Relaxed structures: Mg5ZnO6

In Mg5ZnO6, every Mg atom was replaced by Ca or Cd. Each began in the structure of Mg5ZnO6, and the atoms and the lattice relaxed within its symmetry.

Ca5ZnO6 (P2/m), relaxed in r2SCAN (VASP):
{"group": "P2/m", "cell": {"a": 5.801, "b": 3.341, "c": 8.157, "beta": 90.44}, "sites": [["Ca", "1f", 0, 0.5, 0.5], ["Ca", "2m", 0.1712, 0, 0.17], ["Ca", "2n", 0.3345, 0.5, 0.8262], ["O", "1b", 0, 0.5, 0], ["O", "1d", 0.5, 0, 0], ["O", "2m", 0.169, 0, 0.6639], ["O", "2n", 0.3453, 0.5, 0.3467], ["Zn", "1g", 0.5, 0, 0.5]]}

Ca5ZnO6 (P2/m), relaxed in PBE (VASP):
{"group": "P2/m", "cell": {"a": 5.854, "b": 3.363, "c": 8.22, "beta": 90.64}, "sites": [["Ca", "1f", 0, 0.5, 0.5], ["Ca", "2m", 0.1715, 0, 0.1688], ["Ca", "2n", 0.3338, 0.5, 0.826], ["O", "1b", 0, 0.5, 0], ["O", "1d", 0.5, 0, 0], ["O", "2m", 0.1644, 0, 0.666], ["O", "2n", 0.3454, 0.5, 0.346], ["Zn", "1g", 0.5, 0, 0.5]]}

Cd5ZnO6 (P2/m), relaxed in r2SCAN (VASP):
{"group": "P2/m", "cell": {"a": 5.704, "b": 3.289, "c": 8.072, "beta": 90.14}, "sites": [["Cd", "1f", 0, 0.5, 0.5], ["Cd", "2m", 0.1678, 0, 0.827], ["Cd", "2n", 0.3355, 0.5, 0.1702], ["O", "1b", 0, 0.5, 0], ["O", "1d", 0.5, 0, 0], ["O", "2m", 0.1846, 0, 0.3424], ["O", "2n", 0.3447, 0.5, 0.6518], ["Zn", "1g", 0.5, 0, 0.5]]}

Cd5ZnO6 (P2/m), relaxed in PBE (VASP):
{"group": "P2/m", "cell": {"a": 5.773, "b": 3.333, "c": 8.171, "beta": 90.15}, "sites": [["Cd", "1f", 0, 0.5, 0.5], ["Cd", "2m", 0.1676, 0, 0.8275], ["Cd", "2n", 0.3359, 0.5, 0.1704], ["O", "1b", 0, 0.5, 0], ["O", "1d", 0.5, 0, 0], ["O", "2m", 0.1865, 0, 0.343], ["O", "2n", 0.3432, 0.5, 0.6526], ["Zn", "1g", 0.5, 0, 0.5]]}
